Computed properties of LiZrIrSi (F-43m)

This crystal was built from LiZrIrSn (F-43m) by replacing Sn by Si.

Method
r2SCAN: meta-GGA DFT (VASP), gave the structure
HSE06: hybrid DFT (VASP), relaxed for itself

Computing times, on virtual CPUs of a shared Intel Xeon server
Method | k-points | One run
r2SCAN (VASP) | 8×8×8 | not given
MS2 (GPAW) | 8×8×8 | 73 s on 2 CPUs
mTASK (VASP) | 8×8×8 | not given
DD-PBE0 (VASP) | 4×4×4 | not given
HSE06 (VASP) | 4×4×4 | not given
RPA@r2SCAN (VASP) | n/a | not given
One run is the wall time to compute the 4-atom cell from scratch, at fixed geometry with those k-points, plus any analysis of its bands, orbitals and charges, which differs between methods. One run of DD-PBE0 (VASP) leaves out the run for its permittivity. Semilocal runs correct the energies, forces and stresses of HSE06 (VASP) for a coarse k-mesh, and a single run's time leaves them out. The RPA's time for a cell covers about twenty starts of its program, on the primitive cell and several k-meshes, which count as one run.

Spin-orbit coupling is left out of the gap, though the crystal holds Ir. A mobility here is the drift mobility that phonons alone allow, with no impurities, defects or alloy disorder; a Hall mobility can be 0.6 to 2 times that. It is from the Boltzmann equation at the r2SCAN geometry, with bands fitted to a separate HSE06 run and spin–orbit coupling added. The phonons and couplings are PBEsol's, as the program for them takes no meta-GGA. The phonons are adjusted to match the speeds of sound and zone-centre vibrations of r2SCAN (VASP), and PBEsol's permittivity is lowered by a rule tuned to measured ones. In tests with r2SCAN the mobility was 0.7 to 1.2 times the highest measured one for the purest crystals (Si, Ge, GaAs and InP). Across 33 crystals this ratio was typically 1.3, as it was with PBEsol, and between 0.8 and 5 in four cases out of five. A change of under about 10% can be numerical. The HSE06 k-mesh is coarse, which can put its gap about 0.05 eV off.

Structure
The crystal is cubic (F-43m). Its primitive cell in fractional coordinates:
a, b, c = 4.372, 4.372, 4.372 Å; α, β, γ = 60°, 60°, 60°
Li 0 0 0
Zr 0.75 0.75 0.75
Si 0.25 0.25 0.25
Ir 0.5 0.5 0.5

Stability
At 0 K, r2SCAN finds no imaginary vibration at the zone centre. The RPA's numerical error is about 5 meV per atom in a crystal with a clear gap and 15 in one without, or at times three times that, so it doesn't resolve smaller differences. In RPA@r2SCAN (VASP), at the r2SCAN geometry, this crystal's formation energy from the elements is −0.813 eV/atom.

Properties
Property | r2SCAN | HSE06
Band gap (eV) | 1.71 | 2.18
Formation energy (eV/atom) | −0.912 | −0.981
Volume per atom (Å³) | 14.77 | 14.61
Electron mobility at 300 K (mean over directions), in cm²/(V s) | 178.9 | n/a

In r2SCAN the gap is indirect; the valence edge is mainly Ir d and Zr d; the conduction edge is mainly Zr d.